Relaxed structures: NbW3S4Se4

A uniaxial stress strained NbW3S4Se4 along [001]. Positive strain is tensile. Indices refer to the conventional cell of the ordered crystal (Imm2). The atoms and the rest of the lattice relaxed, so that the only stress is the imposed one.

NbW3S4Se4 (Imm2), +1% uniaxial strain along [001], relaxed in r2SCAN+D3(BJ):
{"group": "Imm2", "cell": {"a": 3.266, "b": 25.347, "c": 5.722}, "sites": [["Nb", "2b", 0, 0.5, 0.3353], ["S", "4d", 0, 0.1911, 0.3408], ["S", "4d", 0, 0.4388, 0.6658], ["Se", "4d", 0, 0.0662, 0.6524], ["Se", "4d", 0, 0.3167, 0.341], ["W", "2a", 0, 0, 0.3175], ["W", "4d", 0, 0.2499, 0.6735]]}

NbW3S4Se4 (Imm2), +1% uniaxial strain along [001], relaxed in rVV10:
{"group": "Imm2", "cell": {"a": 3.313, "b": 25.58, "c": 5.806}, "sites": [["Nb", "2b", 0, 0.5, 0.6707], ["S", "4d", 0, 0.1908, 0.6557], ["S", "4d", 0, 0.4387, 0.3382], ["Se", "4d", 0, 0.0672, 0.3504], ["Se", "4d", 0, 0.3175, 0.6554], ["W", "2a", 0, 0, 0.6838], ["W", "4d", 0, 0.2499, 0.323]]}

NbW3S4Se4 (Imm2), +2% uniaxial strain along [001], relaxed in r2SCAN+D3(BJ):
{"group": "Imm2", "cell": {"a": 3.259, "b": 25.313, "c": 5.779}, "sites": [["Nb", "2b", 0, 0.5, 0.3358], ["S", "4d", 0, 0.1912, 0.3416], ["S", "4d", 0, 0.4388, 0.6652], ["Se", "4d", 0, 0.066, 0.6513], ["Se", "4d", 0, 0.3166, 0.3418], ["W", "2a", 0, 0, 0.317], ["W", "4d", 0, 0.2499, 0.6737]]}

NbW3S4Se4 (Imm2), +2% uniaxial strain along [001], relaxed in rVV10:
{"group": "Imm2", "cell": {"a": 3.307, "b": 25.528, "c": 5.863}, "sites": [["Nb", "2b", 0, 0.5, 0.6704], ["S", "4d", 0, 0.1908, 0.6548], ["S", "4d", 0, 0.4387, 0.3389], ["Se", "4d", 0, 0.067, 0.3516], ["Se", "4d", 0, 0.3175, 0.6545], ["W", "2a", 0, 0, 0.6844], ["W", "4d", 0, 0.2499, 0.3228]]}

NbW3S4Se4 (Imm2), +3% uniaxial strain along [001], relaxed in r2SCAN+D3(BJ):
{"group": "Imm2", "cell": {"a": 3.253, "b": 25.276, "c": 5.835}, "sites": [["Nb", "2b", 0, 0.5, 0.333], ["S", "4d", 0, 0.1913, 0.3434], ["S", "4d", 0, 0.4391, 0.6633], ["Se", "4d", 0, 0.0661, 0.6496], ["Se", "4d", 0, 0.3165, 0.3435], ["W", "2a", 0, 0, 0.3174], ["W", "4d", 0, 0.2499, 0.6749]]}

NbW3S4Se4 (Imm2), +3% uniaxial strain along [001], relaxed in rVV10:
{"group": "Imm2", "cell": {"a": 3.301, "b": 25.482, "c": 5.92}, "sites": [["Nb", "2b", 0, 0.5, 0.6706], ["S", "4d", 0, 0.1909, 0.6536], ["S", "4d", 0, 0.4388, 0.3399], ["Se", "4d", 0, 0.0669, 0.3529], ["Se", "4d", 0, 0.3174, 0.6534], ["W", "2a", 0, 0, 0.6851], ["W", "4d", 0, 0.2499, 0.3223]]}

NbW3S4Se4 (Imm2), +3% uniaxial strain along [001], other dimensions held, relaxed in r2SCAN+D3(BJ):
{"group": "Imm2", "cell": {"a": 3.273, "b": 25.385, "c": 5.835}, "sites": [["Nb", "2b", 0, 0.5, 0.3323], ["S", "4d", 0, 0.1916, 0.3436], ["S", "4d", 0, 0.4395, 0.6631], ["Se", "4d", 0, 0.0657, 0.6494], ["Se", "4d", 0, 0.3162, 0.3437], ["W", "2a", 0, 0, 0.3169], ["W", "4d", 0, 0.2499, 0.6754]]}

NbW3S4Se4 (Imm2), +3% uniaxial strain along [001], other dimensions held, relaxed in rVV10:
{"group": "Imm2", "cell": {"a": 3.322, "b": 25.632, "c": 5.92}, "sites": [["Nb", "2b", 0, 0.5, 0.3301], ["S", "4d", 0, 0.1914, 0.3453], ["S", "4d", 0, 0.4392, 0.6612], ["Se", "4d", 0, 0.0664, 0.6482], ["Se", "4d", 0, 0.3169, 0.3455], ["W", "2a", 0, 0, 0.3156], ["W", "4d", 0, 0.2499, 0.677]]}
